Relaxed structures: HfZr2CN2

In HfZr2CN2 at 6 GPa, every Hf atom was replaced by Cr, Nb, Mo or Ta. Each began in the structure of HfZr2CN2, and the atoms and the lattice relaxed at 6 GPa within its symmetry.

CrZr2CN2 (P3m1), at 6 GPa, spin-polarized, relaxed in PBE (VASP):
{"group": "P3m1", "cell": {"a": 3.207, "c": 7.396}, "sites": [["C", "1a", 0, 0, 0.9708], ["Cr", "1c", "2/3", "1/3", 0.8429], ["N", "1b", "1/3", "2/3", 0.6754], ["N", "1c", "2/3", "1/3", 0.3413], ["Zr", "1a", 0, 0, 0.5219], ["Zr", "1b", "1/3", "2/3", 0.1478]]}

NbZr2CN2 (P3m1), at 6 GPa, relaxed in PBE (VASP):
{"group": "P3m1", "cell": {"a": 3.212, "c": 7.822}, "sites": [["C", "1a", 0, 0, 0.9911], ["N", "1b", "1/3", "2/3", 0.6691], ["N", "1c", "2/3", "1/3", 0.3385], ["Nb", "1c", "2/3", "1/3", 0.8354], ["Zr", "1a", 0, 0, 0.5062], ["Zr", "1b", "1/3", "2/3", 0.1598]]}

MoZr2CN2 (P3m1), at 6 GPa, relaxed in PBE (VASP):
{"group": "P3m1", "cell": {"a": 3.201, "c": 7.72}, "sites": [["C", "1a", 0, 0, 0.9855], ["Mo", "1c", "2/3", "1/3", 0.8419], ["N", "1b", "1/3", "2/3", 0.666], ["N", "1c", "2/3", "1/3", 0.3384], ["Zr", "1a", 0, 0, 0.5111], ["Zr", "1b", "1/3", "2/3", 0.1572]]}

TaZr2CN2 (P3m1), at 6 GPa, relaxed in PBE (VASP):
{"group": "P3m1", "cell": {"a": 3.206, "c": 7.834}, "sites": [["C", "1a", 0, 0, 0.9888], ["N", "1b", "1/3", "2/3", 0.6727], ["N", "1c", "2/3", "1/3", 0.3379], ["Ta", "1c", "2/3", "1/3", 0.8358], ["Zr", "1a", 0, 0, 0.5041], ["Zr", "1b", "1/3", "2/3", 0.1607]]}
